Relaxed structures: LaBiRu2O6

In LaBiRu2O6, one Bi atom in 4 was replaced by Ge or Pb. All runs used one cell of 40 atoms, in which the atoms and the lattice relaxed.

LaBiRu2O6 (R3), relaxed in r2SCAN+rVV10:
{"group": "R3", "cell": {"a": 5.707, "c": 12.95}, "sites": [["Bi", "3a", 0, 0, 0.0187], ["La", "3a", 0, 0, 0.5285], ["O", "9b", 0.0046, 0.4138, 0.0332], ["O", "9b", 0.0315, 0.6037, 0.5465], ["Ru", "3a", 0, 0, 0.2787], ["Ru", "3a", 0, 0, 0.7812]]}

LaBiRu2O6 (R3), relaxed in HSE06 (doubtful: the cells may be in different spin or electronic states, so their differences needn't come from the stated change):
{"group": "R3", "cell": {"a": 5.668, "c": 13.199}, "sites": [["Bi", "3a", 0, 0, 0.0141], ["La", "3a", 0, 0, 0.5288], ["O", "9b", 0.0304, 0.6019, 0.5466], ["O", "9b", 0.0819, 0.3411, 0.3653], ["Ru", "3a", 0, 0, 0.284], ["Ru", "3a", 0, 0, 0.7835]]}

Ge substituting for Bi in LaBiRu2O6 (R3), 1 in 4, relaxed in r2SCAN:
{"group": "R3", "cell": {"a": 11.353, "c": 13.165}, "sites": [["Bi", "9b", 0.1662, 0.8322, 0.3496], ["Ge", "3a", 0, 0, 0.9874], ["La", "3a", 0, 0, 0.529], ["La", "9b", 0.1679, 0.338, 0.8595], ["O", "9b", 0.0407, 0.3726, 0.7013], ["O", "9b", 0.041, 0.87, 0.6999], ["O", "9b", 0.0448, 0.6808, 0.2131], ["O", "9b", 0.0494, 0.18, 0.2153], ["O", "9b", 0.1328, 0.4509, 0.2132], ["O", "9b", 0.1336, 0.6681, 0.7002], ["O", "9b", 0.1446, 0.028, 0.8841], ["O", "9b", 0.1675, 0.1267, 0.3687], ["Ru", "3a", 0, 0, 0.284], ["Ru", "3a", 0, 0, 0.78], ["Ru", "9b", 0.0047, 0.5034, 0.7817], ["Ru", "9b", 0.1692, 0.8305, 0.6148]]}

Ge substituting for Bi in LaBiRu2O6 (R3), 1 in 4, relaxed in PBEsol:
{"group": "R3", "cell": {"a": 11.331, "c": 12.85}, "sites": [["Bi", "9b", 0.1661, 0.832, 0.3569], ["Ge", "3a", 0, 0, 0.9938], ["La", "3a", 0, 0, 0.5292], ["La", "9b", 0.1677, 0.3383, 0.8604], ["O", "9b", 0.0412, 0.373, 0.6998], ["O", "9b", 0.0433, 0.869, 0.7005], ["O", "9b", 0.0443, 0.6815, 0.2132], ["O", "9b", 0.0492, 0.1794, 0.2142], ["O", "9b", 0.1344, 0.4511, 0.2131], ["O", "9b", 0.1355, 0.6697, 0.6995], ["O", "9b", 0.1446, 0.0274, 0.8821], ["O", "9b", 0.1657, 0.1258, 0.3693], ["Ru", "3a", 0, 0, 0.2807], ["Ru", "3a", 0, 0, 0.7782], ["Ru", "9b", 0.005, 0.504, 0.7814], ["Ru", "9b", 0.1691, 0.3386, 0.6105]]}

Ge substituting for Bi in LaBiRu2O6 (R3), 1 in 4, relaxed in r2SCAN+rVV10:
{"group": "R3", "cell": {"a": 11.336, "c": 13.028}, "sites": [["Bi", "9b", 0.1661, 0.8318, 0.3525], ["Ge", "3a", 0, 0, 0.9887], ["La", "3a", 0, 0, 0.5292], ["La", "9b", 0.1679, 0.3382, 0.8601], ["O", "9b", 0.0407, 0.3726, 0.7007], ["O", "9b", 0.042, 0.8688, 0.7004], ["O", "9b", 0.0444, 0.6807, 0.2128], ["O", "9b", 0.0496, 0.1797, 0.2152], ["O", "9b", 0.1339, 0.4511, 0.2136], ["O", "9b", 0.1364, 0.6681, 0.6994], ["O", "9b", 0.1439, 0.0273, 0.8835], ["O", "9b", 0.1679, 0.127, 0.3685], ["Ru", "3a", 0, 0, 0.2832], ["Ru", "3a", 0, 0, 0.7787], ["Ru", "9b", 0.0053, 0.5037, 0.7819], ["Ru", "9b", 0.1695, 0.3392, 0.613]]}

Ge substituting for Bi in LaBiRu2O6 (R3), 1 in 4, relaxed in HSE06 (doubtful: the cells may be in different spin or electronic states, so their differences needn't come from the stated change):
{"group": "R3", "cell": {"a": 11.19, "c": 13.449}, "sites": [["Bi", "9b", 0.1644, 0.8209, 0.3448], ["Ge", "3a", 0, 0, 0.9786], ["La", "3a", 0, 0, 0.5106], ["La", "9b", 0.1657, 0.8252, 0.8603], ["O", "9b", 0.0467, 0.3783, 0.7055], ["O", "9b", 0.0476, 0.676, 0.2113], ["O", "9b", 0.0518, 0.8634, 0.709], ["O", "9b", 0.0519, 0.1828, 0.2203], ["O", "9b", 0.137, 0.4545, 0.2156], ["O", "9b", 0.1419, 0.0243, 0.8797], ["O", "9b", 0.1597, 0.1567, 0.0352], ["O", "9b", 0.187, 0.1385, 0.3618], ["Ru", "3a", 0, 0, 0.2871], ["Ru", "3a", 0, 0, 0.7736], ["Ru", "9b", 0.0151, 0.5018, 0.7822], ["Ru", "9b", 0.1672, 0.3481, 0.6193]]}

Pb substituting for Bi in LaBiRu2O6 (R3), 1 in 4, relaxed in r2SCAN:
{"group": "R3", "cell": {"a": 11.388, "c": 13.207}, "sites": [["Bi", "9b", 0.1651, 0.3335, 0.3482], ["La", "3a", 0, 0, 0.529], ["La", "9b", 0.0034, 0.5007, 0.5301], ["O", "9b", 0.009, 0.2969, 0.0259], ["O", "9b", 0.044, 0.8767, 0.6999], ["O", "9b", 0.0453, 0.1801, 0.2119], ["O", "9b", 0.0488, 0.6832, 0.2175], ["O", "9b", 0.1227, 0.6735, 0.706], ["O", "9b", 0.1303, 0.4519, 0.2096], ["O", "9b", 0.1619, 0.1288, 0.3698], ["O", "9b", 0.1629, 0.0418, 0.8692], ["Pb", "3a", 0, 0, 0.0316], ["Ru", "3a", 0, 0, 0.2823], ["Ru", "3a", 0, 0, 0.7836], ["Ru", "9b", 0.1643, 0.8305, 0.115], ["Ru", "9b", 0.1667, 0.8325, 0.6162]]}

Pb substituting for Bi in LaBiRu2O6 (R3), 1 in 4, relaxed in PBEsol:
{"group": "R3", "cell": {"a": 11.373, "c": 12.898}, "sites": [["Bi", "9b", 0.1658, 0.3343, 0.3551], ["La", "3a", 0, 0, 0.5299], ["La", "9b", 0.0009, 0.5001, 0.53], ["O", "9b", 0.003, 0.294, 0.029], ["O", "9b", 0.0425, 0.8733, 0.7003], ["O", "9b", 0.0457, 0.1797, 0.2115], ["O", "9b", 0.0486, 0.6838, 0.2159], ["O", "9b", 0.122, 0.6706, 0.7016], ["O", "9b", 0.1327, 0.452, 0.2119], ["O", "9b", 0.1617, 0.1263, 0.37], ["O", "9b", 0.1633, 0.0388, 0.867], ["Pb", "3a", 0, 0, 0.0321], ["Ru", "3a", 0, 0, 0.2806], ["Ru", "3a", 0, 0, 0.7826], ["Ru", "9b", 0.1653, 0.8317, 0.1148], ["Ru", "9b", 0.1659, 0.8324, 0.6127]]}

Pb substituting for Bi in LaBiRu2O6 (R3), 1 in 4, relaxed in r2SCAN+rVV10:
{"group": "R3", "cell": {"a": 11.371, "c": 13.093}, "sites": [["Bi", "9b", 0.1653, 0.3336, 0.3504], ["La", "3a", 0, 0, 0.5296], ["La", "9b", 0.0027, 0.5006, 0.5302], ["O", "9b", 0.0077, 0.2966, 0.0264], ["O", "9b", 0.0434, 0.8758, 0.6999], ["O", "9b", 0.0452, 0.1798, 0.2117], ["O", "9b", 0.049, 0.6836, 0.2173], ["O", "9b", 0.1222, 0.6726, 0.7049], ["O", "9b", 0.1304, 0.4519, 0.2098], ["O", "9b", 0.1619, 0.1285, 0.3698], ["O", "9b", 0.1634, 0.0414, 0.8683], ["Pb", "3a", 0, 0, 0.0325], ["Ru", "3a", 0, 0, 0.2818], ["Ru", "3a", 0, 0, 0.7834], ["Ru", "9b", 0.1646, 0.8308, 0.115], ["Ru", "9b", 0.1665, 0.8325, 0.6153]]}

Pb substituting for Bi in LaBiRu2O6 (R3), 1 in 4, relaxed in HSE06 (doubtful: the cells may be in different spin or electronic states, so their differences needn't come from the stated change):
{"group": "R3", "cell": {"a": 11.268, "c": 13.304}, "sites": [["Bi", "9b", 0.0127, 0.4987, 0.0184], ["La", "3a", 0, 0, 0.5279], ["La", "9b", 0.0159, 0.5139, 0.5348], ["O", "9b", 0.0144, 0.2171, 0.5166], ["O", "9b", 0.02, 0.2938, 0.018], ["O", "9b", 0.0397, 0.1891, 0.2166], ["O", "9b", 0.0516, 0.8872, 0.6991], ["O", "9b", 0.0615, 0.6893, 0.2214], ["O", "9b", 0.125, 0.6814, 0.7199], ["O", "9b", 0.1636, 0.1349, 0.3644], ["O", "9b", 0.1649, 0.0552, 0.8698], ["Pb", "3a", 0, 0, 0.0543], ["Ru", "3a", 0, 0, 0.2759], ["Ru", "3a", 0, 0, 0.7844], ["Ru", "9b", 0.0004, 0.502, 0.2852], ["Ru", "9b", 0.1673, 0.8322, 0.1165]]}
